Computed properties of Cd5HgS4Se2 (P-3m1)

This crystal was built from Pb5SnS4Se2 (P-3m1; itself made from PbS by substitution) by replacing Pb by Cd, then replacing Sn by Hg.

Method
Our DFT code relaxed the cell in r2SCAN, with our DFT code's soft PAW datasets, plane waves to 500 eV, Gaussian smearing of 0.1 eV. A copy was also relaxed with PBEsol (our DFT code) and the machine-learned potential PET-OMAD-S.

Computing times, on virtual CPUs of a shared Intel Xeon server
Method | k-points | One run
r2SCAN (our DFT code) | 10×10×2 | 3.4 min on 1 CPU
PBEsol (our DFT code) | 10×10×2 | 2.5 min on 1 CPU
r2SCAN+SOC (our DFT code) | 10×10×2 | 2.2 min on 4 CPUs
SCAN+rVV10 (VASP) | 10×10×2 | not given
HSE06 (our DFT code) | 10×10×2 | 2 min on 12 CPUs
HISS (our DFT code) | 10×10×2 | 2 min on 12 CPUs
PET-OMAD-S | n/a | under 1 s on 1 CPU
One run is the wall time to compute the 12-atom cell from scratch, at fixed geometry with those k-points, plus any analysis of its bands, orbitals and charges, which differs between methods.

A machine-learned potential finds that this structure, once disturbed, distorts and gains at least 88 meV per atom. The formation energy's elemental references include the S8 molecule. The density of states is a broadened average over interpolated bands, and can be 20% or more from the value at the Fermi level itself.

Properties
Property | Method and value
Formation energy (eV/atom) | r2SCAN gives −0.594, PBEsol gives −0.439, PET-OMAD-S gives −0.432
Volume per atom (Å³) | r2SCAN gives 21.31, PBEsol gives 20.64, PET-OMAD-S gives 20.68
Density of states within 0.4 eV of E_F (states/eV per atom) | r2SCAN gives 0.18, PBEsol gives 0.29
Highest phonon at Γ (cm⁻¹) | r2SCAN gives 258, PBEsol gives 249, PET-OMAD-S gives 244

It has no band gap in r2SCAN, and the states at the Fermi level are mainly Se p and S p. With 13×13×3 k-points in place of 10×10×2, r2SCAN gives a density of states within 0.4 eV of E_F of 0.21 states/eV per atom.

Stability
At 0 K, r2SCAN finds it unstable, with imaginary vibration at the zone centre (down to 126i cm⁻¹).

Structure
The crystal is trigonal, P-3m1 (No. 164), with a = 3.920 Å, c = 19.213 Å. Its sites are S 2c (0, 0, 0.2448), 2d (2/3, 1/3, 0.0838); Se 2d (1/3, 2/3, 0.4128); Hg 1a (0, 0, 0); Cd 2d (2/3, 1/3, 0.3250), 2d (1/3, 2/3, 0.1632), 1b (0, 0, 1/2).